Relaxed structures: InSi2VO8

In InSi2VO8, every In atom was replaced by Sc, Ga or Y. Each began in the structure of InSi2VO8, and the atoms and the lattice relaxed within its symmetry.

YSi2VO8 (I-4m2), held on the lattice of InSi2VO8, relaxed in PBE (ABINIT):
{"group": "I-4m2", "cell": {"a": 6.469, "c": 5.975}, "sites": [["O", "8i", 0, 0.2006, 0.6701], ["O", "8i", 0, 0.3259, 0.0568], ["Si", "2b", 0, 0, 0.5], ["Si", "2c", 0, 0.5, 0.25], ["V", "2d", 0, 0.5, 0.75], ["Y", "2a", 0, 0, 0]]}
